Computed properties of InGa3P2Sb2 (C2)

This crystal was built from In2PSb (I-42d) by replacing 75% of the In by Ga in an ordered pattern.

HSE06: hybrid DFT (our DFT code), gave the structure
r2SCAN: meta-GGA DFT (our DFT code), relaxed for itself
PET-OMat-S: machine-learned potential, relaxed for itself

Computing times, on virtual CPUs of a shared AMD EPYC server
Method | k-points | One run
HSE06 (our DFT code) | 4×4×4 | 88 s on 2 CPUs
r2SCAN (our DFT code) | 6×6×6 | 2.3 min on 1 CPU
SCAN (VASP) | 6×6×6 | not given
PET-OMat-S | n/a | 2.3 s on 1 CPU
One run is the wall time to compute the 8-atom cell from scratch, at fixed geometry with those k-points, plus any analysis of its bands, orbitals and charges, which differs between methods. Semilocal runs correct the energies, forces and stresses of HSE06 (our DFT code) for a coarse k-mesh, and a single run's time leaves them out.

Spin-orbit coupling is left out of the properties listed below, though the crystal holds Sb. The formation energy's elemental references include orthorhombic P.

The crystal is monoclinic (C2). Its primitive cell in extended XYZ format, in Å:
8
Lattice="-2.9869 2.9539 5.8697 2.9299 -2.9539 5.8409 2.9869 2.9539 -5.8697" pbc="T T T"
P 3.016 -0.063 2.855
P 2.887 2.891 0.044
In 1.458 1.266 4.384
Ga 4.218 1.464 1.442
Ga 1.486 1.689 -1.471
Ga -1.303 1.464 7.326
Sb -0.081 3.029 2.879
Sb 0.067 0.075 0.049

At 0 K, HSE06 finds no imaginary vibration at the zone centre. Its HSE06 energy of mixing from In2PSb and Ga2PSb in the I-42d structure is +11 meV/atom.

Method | Band gap (eV) | Formation energy (eV/atom) | Volume per atom (Å³) | Bulk modulus (GPa)
HSE06 | 1.21 | −0.314 | 25.58 | n/a
r2SCAN | 0.87 | −0.317 | 25.52 | n/a
PET-OMat-S | n/a | −0.214 | 26.39 | 54

In HSE06 the gap is direct. PBEsol+D3(BJ) in the program GPAW disagrees on the band gap, giving 0.42 eV. PBEsol in our DFT code disagrees on the band gap, giving 0.46 eV.